Relaxed structures: TaSiC2

In TaSiC2, one Si atom in 12 (site 2 of 3) was replaced by Al, Ga or In. All runs used one cell of 48 atoms, in which the atoms and the lattice relaxed.

Al substituting for Si (site 2 of 3) in TaSiC2 (P3m1), 1 in 12, relaxed in r2SCAN:
{"group": "P3m1", "cell": {"a": 6.45, "c": 16.351}, "sites": [["Al", "1a", 0, 0, 0.8448], ["C", "1a", 0, 0, 0.2687], ["C", "1a", 0, 0, 0.9681], ["C", "1b", "1/3", "2/3", 0.1176], ["C", "1b", "1/3", "2/3", 0.6312], ["C", "1c", "2/3", "1/3", 0.451], ["C", "1c", "2/3", "1/3", 0.8125], ["C", "3d", 0.0003, 0.5001, 0.9638], ["C", "3d", 0.1665, 0.333, 0.4492], ["C", "3d", 0.1744, 0.3488, 0.8095], ["C", "3d", 0.3343, 0.1671, 0.6335], ["C", "3d", 0.3347, 0.1673, 0.1178], ["C", "3d", 0.5004, 0.0009, 0.2694], ["Si", "1a", 0, 0, 0.1522], ["Si", "1b", "1/3", "2/3", 0.0001], ["Si", "3d", 0.0039, 0.5019, 0.8463], ["Si", "3d", 0.3314, 0.1657, 0.0002], ["Si", "3d", 0.5003, 0.0007, 0.1531], ["Ta", "1b", "1/3", "2/3", 0.503], ["Ta", "1c", "2/3", "1/3", 0.325], ["Ta", "1c", "2/3", "1/3", 0.682], ["Ta", "3d", 0.1665, 0.333, 0.3237], ["Ta", "3d", 0.1677, 0.3354, 0.682], ["Ta", "3d", 0.3317, 0.1659, 0.5043]]}

Al substituting for Si (site 2 of 3) in TaSiC2 (P3m1), 1 in 12, relaxed in PBE:
{"group": "P3m1", "cell": {"a": 6.473, "c": 16.435}, "sites": [["Al", "1a", 0, 0, 0.8445], ["C", "1a", 0, 0, 0.2685], ["C", "1a", 0, 0, 0.9682], ["C", "1b", "1/3", "2/3", 0.1175], ["C", "1b", "1/3", "2/3", 0.6313], ["C", "1c", "2/3", "1/3", 0.4506], ["C", "1c", "2/3", "1/3", 0.8126], ["C", "3d", 0.0002, 0.5001, 0.9639], ["C", "3d", 0.1664, 0.3329, 0.449], ["C", "3d", 0.1746, 0.3492, 0.8095], ["C", "3d", 0.3343, 0.1672, 0.6336], ["C", "3d", 0.3347, 0.1673, 0.1177], ["C", "3d", 0.5004, 0.0007, 0.2692], ["Si", "1a", 0, 0, 0.152], ["Si", "1b", "1/3", "2/3", 0], ["Si", "3d", 0.0036, 0.5018, 0.8464], ["Si", "3d", 0.3316, 0.1658, 0.0001], ["Si", "3d", 0.5003, 0.0006, 0.153], ["Ta", "1b", "1/3", "2/3", 0.5035], ["Ta", "1c", "2/3", "1/3", 0.3249], ["Ta", "1c", "2/3", "1/3", 0.6821], ["Ta", "3d", 0.1665, 0.3329, 0.3238], ["Ta", "3d", 0.1677, 0.3353, 0.6822], ["Ta", "3d", 0.3319, 0.166, 0.5048]]}

Ga substituting for Si (site 2 of 3) in TaSiC2 (P3m1), 1 in 12, relaxed in r2SCAN:
{"group": "P3m1", "cell": {"a": 6.453, "c": 16.353}, "sites": [["C", "1a", 0, 0, 0.2689], ["C", "1a", 0, 0, 0.9687], ["C", "1b", "1/3", "2/3", 0.1177], ["C", "1b", "1/3", "2/3", 0.63], ["C", "1c", "2/3", "1/3", 0.4511], ["C", "1c", "2/3", "1/3", 0.8128], ["C", "3d", 0.0002, 0.5001, 0.9639], ["C", "3d", 0.1659, 0.3319, 0.4492], ["C", "3d", 0.1765, 0.3529, 0.8091], ["C", "3d", 0.334, 0.167, 0.6338], ["C", "3d", 0.3345, 0.1672, 0.1178], ["C", "3d", 0.5005, 0.0011, 0.2694], ["Ga", "1a", 0, 0, 0.8434], ["Si", "1a", 0, 0, 0.1526], ["Si", "1b", "1/3", "2/3", 0.0003], ["Si", "3d", 0.0038, 0.5019, 0.8466], ["Si", "3d", 0.3323, 0.1661, 0.0004], ["Si", "3d", 0.5003, 0.0006, 0.1533], ["Ta", "1b", "1/3", "2/3", 0.5022], ["Ta", "1c", "2/3", "1/3", 0.325], ["Ta", "1c", "2/3", "1/3", 0.6824], ["Ta", "3d", 0.1666, 0.3333, 0.3238], ["Ta", "3d", 0.1686, 0.3372, 0.6815], ["Ta", "3d", 0.3321, 0.166, 0.5045]]}

Ga substituting for Si (site 2 of 3) in TaSiC2 (P3m1), 1 in 12, relaxed in PBE:
{"group": "P3m1", "cell": {"a": 6.478, "c": 16.437}, "sites": [["C", "1a", 0, 0, 0.2688], ["C", "1a", 0, 0, 0.969], ["C", "1b", "1/3", "2/3", 0.1176], ["C", "1b", "1/3", "2/3", 0.6299], ["C", "1c", "2/3", "1/3", 0.4506], ["C", "1c", "2/3", "1/3", 0.8128], ["C", "3d", 0.0002, 0.5001, 0.964], ["C", "3d", 0.1658, 0.3316, 0.449], ["C", "3d", 0.1769, 0.3537, 0.809], ["C", "3d", 0.3341, 0.1671, 0.6339], ["C", "3d", 0.3345, 0.1673, 0.1178], ["C", "3d", 0.5004, 0.0009, 0.2693], ["Ga", "1a", 0, 0, 0.8431], ["Si", "1a", 0, 0, 0.1525], ["Si", "1b", "1/3", "2/3", 0.0003], ["Si", "3d", 0.0035, 0.5018, 0.8466], ["Si", "3d", 0.3325, 0.1663, 0.0004], ["Si", "3d", 0.5003, 0.0005, 0.1532], ["Ta", "1b", "1/3", "2/3", 0.5025], ["Ta", "1c", "2/3", "1/3", 0.3249], ["Ta", "1c", "2/3", "1/3", 0.6824], ["Ta", "3d", 0.1666, 0.3333, 0.3239], ["Ta", "3d", 0.1685, 0.3371, 0.6815], ["Ta", "3d", 0.3324, 0.1662, 0.5049]]}

In substituting for Si (site 2 of 3) in TaSiC2 (P3m1), 1 in 12, relaxed in r2SCAN:
{"group": "P3m1", "cell": {"a": 6.484, "c": 16.379}, "sites": [["C", "1a", 0, 0, 0.2692], ["C", "1a", 0, 0, 0.9748], ["C", "1b", "1/3", "2/3", 0.1186], ["C", "1b", "1/3", "2/3", 0.6272], ["C", "1c", "2/3", "1/3", 0.4533], ["C", "1c", "2/3", "1/3", 0.8124], ["C", "3d", 0.0005, 0.5002, 0.9642], ["C", "3d", 0.1659, 0.3319, 0.4487], ["C", "3d", 0.1857, 0.3713, 0.8057], ["C", "3d", 0.3354, 0.1677, 0.6332], ["C", "3d", 0.3359, 0.1679, 0.1191], ["C", "3d", 0.5011, 0.0023, 0.2705], ["In", "1a", 0, 0, 0.8409], ["Si", "1a", 0, 0, 0.1533], ["Si", "1b", "1/3", "2/3", 0.0011], ["Si", "3d", 0.0046, 0.5023, 0.8464], ["Si", "3d", 0.3339, 0.1669, 0.0022], ["Si", "3d", 0.5005, 0.0009, 0.1548], ["Ta", "1b", "1/3", "2/3", 0.5003], ["Ta", "1c", "2/3", "1/3", 0.3266], ["Ta", "1c", "2/3", "1/3", 0.6817], ["Ta", "3d", 0.1664, 0.3329, 0.3238], ["Ta", "3d", 0.1697, 0.3394, 0.6791], ["Ta", "3d", 0.3297, 0.1649, 0.504]]}

In substituting for Si (site 2 of 3) in TaSiC2 (P3m1), 1 in 12, relaxed in PBE:
{"group": "P3m1", "cell": {"a": 6.509, "c": 16.461}, "sites": [["C", "1a", 0, 0, 0.2692], ["C", "1a", 0, 0, 0.9749], ["C", "1b", "1/3", "2/3", 0.1186], ["C", "1b", "1/3", "2/3", 0.6271], ["C", "1c", "2/3", "1/3", 0.4527], ["C", "1c", "2/3", "1/3", 0.8125], ["C", "3d", 0.0004, 0.5002, 0.9643], ["C", "3d", 0.1657, 0.3313, 0.4486], ["C", "3d", 0.186, 0.372, 0.8056], ["C", "3d", 0.3356, 0.1678, 0.6333], ["C", "3d", 0.3359, 0.1679, 0.1191], ["C", "3d", 0.501, 0.0021, 0.2704], ["In", "1a", 0, 0, 0.8406], ["Si", "1a", 0, 0, 0.1532], ["Si", "1b", "1/3", "2/3", 0.0011], ["Si", "3d", 0.0041, 0.502, 0.8465], ["Si", "3d", 0.3342, 0.1671, 0.0022], ["Si", "3d", 0.5004, 0.0008, 0.1547], ["Ta", "1b", "1/3", "2/3", 0.5006], ["Ta", "1c", "2/3", "1/3", 0.3264], ["Ta", "1c", "2/3", "1/3", 0.6817], ["Ta", "3d", 0.1665, 0.3329, 0.3238], ["Ta", "3d", 0.1696, 0.3392, 0.679], ["Ta", "3d", 0.3304, 0.1652, 0.5044]]}
